Relaxed structures: CsAuS

In CsAuS, every S atom was replaced by O or Te. Each began in the structure of CsAuS, and the atoms and the lattice relaxed within its symmetry.

CsAuS (Cmcm), relaxed in HSE06 (VASP):
{"group": "Cmcm", "cell": {"a": 7.098, "b": 8.589, "c": 6.954}, "sites": [["Au", "4a", 0, 0, 0], ["Cs", "4c", 0, 0.3722, 0.75], ["S", "4c", 0, 0.178, 0.25]]}

CsAuS (Cmcm), relaxed in PBEsol (VASP):
{"group": "Cmcm", "cell": {"a": 6.946, "b": 8.448, "c": 6.657}, "sites": [["Au", "4a", 0, 0, 0], ["Cs", "4c", 0, 0.3727, 0.75], ["S", "4c", 0, 0.1886, 0.25]]}

CsAuS (Cmcm), relaxed in N12 (VASP):
{"group": "Cmcm", "cell": {"a": 7.039, "b": 8.572, "c": 6.834}, "sites": [["Au", "4a", 0, 0, 0], ["Cs", "4c", 0, 0.3702, 0.75], ["S", "4c", 0, 0.1795, 0.25]]}

CsAuO (Cmcm), relaxed in HSE06 (VASP):
{"group": "Cmcm", "cell": {"a": 5.698, "b": 11.003, "c": 6.118}, "sites": [["Au", "4a", 0, 0, 0], ["Cs", "4c", 0, 0.3074, 0.75], ["O", "4c", 0, 0.1187, 0.25]]}

CsAuO (Cmcm), relaxed in N12 (VASP):
{"group": "Cmcm", "cell": {"a": 5.726, "b": 10.873, "c": 6.036}, "sites": [["Au", "4a", 0, 0, 0], ["Cs", "4c", 0, 0.3082, 0.75], ["O", "4c", 0, 0.122, 0.25]]}

CsAuTe (Cmcm), unstable to distortion according to a learned potential, relaxed in HSE06 (VASP):
{"group": "Cmcm", "cell": {"a": 7.734, "b": 8.963, "c": 7.733}, "sites": [["Au", "4a", 0, 0, 0], ["Cs", "4c", 0, 0.3551, 0.75], ["Te", "4c", 0, 0.193, 0.25]]}

CsAuTe (Cmcm), unstable to distortion according to a learned potential, relaxed in PBEsol (VASP):
{"group": "Cmcm", "cell": {"a": 7.549, "b": 8.77, "c": 7.496}, "sites": [["Au", "4a", 0, 0, 0], ["Cs", "4c", 0, 0.3535, 0.75], ["Te", "4c", 0, 0.2022, 0.25]]}

CsAuTe (Cmcm), unstable to distortion according to a learned potential, relaxed in N12 (VASP):
{"group": "Cmcm", "cell": {"a": 7.703, "b": 8.889, "c": 7.713}, "sites": [["Au", "4a", 0, 0, 0], ["Cs", "4c", 0, 0.3519, 0.75], ["Te", "4c", 0, 0.1935, 0.25]]}
